Relaxed structures: Cu2Al5

Films of Cu2Al5 were cut with (110) or (101) faces. Each has the bulk's composition, and bare surfaces. The in-plane lattice was held at the bulk's, and all atoms relaxed.

The (110) surface of Cu2Al5 (I4/mmm), 9.9 Å film, relaxed in r2SCAN:
35
Lattice="3.9452 0 0 -1.9726 13.0133 0 0 0 20.9154" pbc="T T F"
Al 1.973 0 6.361
Al 0 2.157 6.379
Al 1.973 10.857 6.379
Al 1.973 4.193 6.451
Al 0 8.82 6.451
Cu 0 5.769 6.737
Cu 1.973 7.245 6.737
Al 0 0 8.382
Al 1.973 2.023 8.394
Al 0 10.991 8.394
Al 0 4.007 8.484
Al 1.973 9.006 8.484
Cu 1.973 5.639 8.619
Cu 0 7.374 8.619
Al 1.973 0 10.458
Al 0 1.957 10.458
Al 1.973 3.953 10.458
Cu 0 5.644 10.458
Cu 1.973 7.369 10.458
Al 0 9.06 10.458
Al 1.973 11.056 10.458
Cu 1.973 5.639 12.297
Cu 0 7.374 12.297
Al 0 4.007 12.432
Al 1.973 9.006 12.432
Al 0 0 12.534
Al 1.973 2.023 12.522
Al 0 10.991 12.522
Cu 0 5.769 14.178
Cu 1.973 7.245 14.178
Al 0 2.157 14.536
Al 1.973 4.193 14.464
Al 0 8.82 14.464
Al 1.973 10.857 14.536
Al 1.973 0 14.555

The (110) surface of Cu2Al5 (I4/mmm), 9.9 Å film, relaxed in PBEsol:
35
Lattice="3.9556 0 0 -1.9778 13.0332 0 0 0 20.9154" pbc="T T F"
Al 1.978 0 6.343
Al 0 2.179 6.356
Al 1.978 4.246 6.422
Al 0 8.787 6.422
Al 1.978 10.854 6.356
Cu 0 5.791 6.724
Cu 1.978 7.242 6.724
Al 0 0 8.375
Al 1.978 2.037 8.382
Al 0 10.996 8.382
Al 0 4.041 8.475
Al 1.978 8.992 8.475
Cu 1.978 5.661 8.617
Cu 0 7.372 8.617
Al 1.978 0 10.458
Al 0 1.966 10.458
Al 1.978 3.982 10.458
Cu 0 5.661 10.458
Cu 1.978 7.372 10.458
Al 0 9.051 10.458
Al 1.978 11.067 10.458
Cu 1.978 5.661 12.299
Cu 0 7.372 12.299
Al 0 4.041 12.441
Al 1.978 8.992 12.441
Al 0 0 12.54
Al 1.978 2.037 12.534
Al 0 10.996 12.534
Cu 0 5.791 14.191
Cu 1.978 7.242 14.191
Al 1.978 4.246 14.493
Al 0 8.787 14.493
Al 1.978 0 14.573
Al 0 2.179 14.559
Al 1.978 10.854 14.559

The (101) surface of Cu2Al5 (I4/mmm), 8.3 Å film, relaxed in r2SCAN:
21
Lattice="2.7897 0 0 -1.3948 13.0879 0 0 0 20.9086" pbc="T T F"
Al 1.395 1.973 6.693
Cu 1.395 5.919 7.016
Al 1.395 8.684 7.318
Al 1.395 12.88 7.71
Al 0 4.049 7.871
Cu 0 7.046 8.648
Al 0 10.671 8.645
Al 1.395 1.587 9.38
Cu 1.395 5.213 9.678
Al 1.395 8.474 10.135
Al 1.395 12.491 10.454
Al 0 3.42 10.773
Cu 0 6.68 11.23
Al 0 10.306 11.528
Al 1.395 1.222 12.264
Cu 1.395 4.848 12.261
Al 1.395 7.844 13.037
Al 1.395 12.102 13.198
Al 0 3.21 13.59
Cu 0 5.975 13.893
Al 0 9.92 14.216

The (101) surface of Cu2Al5 (I4/mmm), 8.3 Å film, relaxed in PBEsol:
21
Lattice="2.797 0 0 -1.3985 13.108 0 0 0 20.9086" pbc="T T F"
Al 1.399 2.003 6.702
Cu 1.399 6.007 7.016
Al 1.399 8.686 7.321
Al 1.399 12.899 7.678
Al 0 4.124 7.827
Al 0 10.684 8.625
Cu 0 7.075 8.683
Al 1.399 1.571 9.383
Cu 1.399 5.234 9.665
Al 1.399 8.481 10.174
Al 1.399 12.51 10.454
Al 0 3.431 10.735
Cu 0 6.678 11.244
Al 0 10.341 11.525
Cu 1.399 4.837 12.225
Al 1.399 1.228 12.284
Al 1.399 7.788 13.081
Al 1.399 12.121 13.23
Al 0 3.226 13.588
Cu 0 5.905 13.893
Al 0 9.909 14.206
